Relaxed structures: InTe

One point defect at a time was put into InTe: In vacancy; O interstitial. The perfect cell has 32 atoms. Its lattice was held, and the atoms relaxed.

A neutral In vacancy in InTe (Fm-3m), 32-atom cell, relaxed in PBEsol (VASP):
{"group": "Im-3m", "cell": {"a": 12.319}, "sites": [["In", "6b", 0, 0, 0.5], ["In", "24h", 0, 0.2482, 0.2482], ["Te", "8c", 0.25, 0.25, 0.25], ["Te", "12d", 0, 0.25, 0.5], ["Te", "12e", 0, 0, 0.2512]]}

A neutral O interstitial in InTe (Fm-3m), 32-atom cell, relaxed in PBEsol (VASP):
{"group": "Fmm2", "cell": {"a": 12.319, "b": 17.422, "c": 17.422}, "sites": [["In", "8b", 0.25, 0.25, 0.2434], ["In", "8b", 0.25, 0.25, 0.4996], ["In", "8c", 0, 0.1153, 0.1109], ["In", "8c", 0, 0.1211, 0.6179], ["In", "8c", 0, 0.1305, 0.8625], ["In", "8c", 0, 0.1388, 0.3745], ["In", "8d", 0.2479, 0, 0.25], ["In", "8d", 0.2496, 0, 0.9931], ["O", "4a", 0, 0, 0.1612], ["Te", "4a", 0, 0, 0.278], ["Te", "4a", 0, 0, 0.4904], ["Te", "4a", 0, 0, 0.745], ["Te", "4a", 0, 0, 0.979], ["Te", "8c", 0, 0.2442, 0.2378], ["Te", "8c", 0, 0.2466, 0.9974], ["Te", "16e", 0.2474, 0.1227, 0.1213], ["Te", "16e", 0.2499, 0.1287, 0.8717]]}
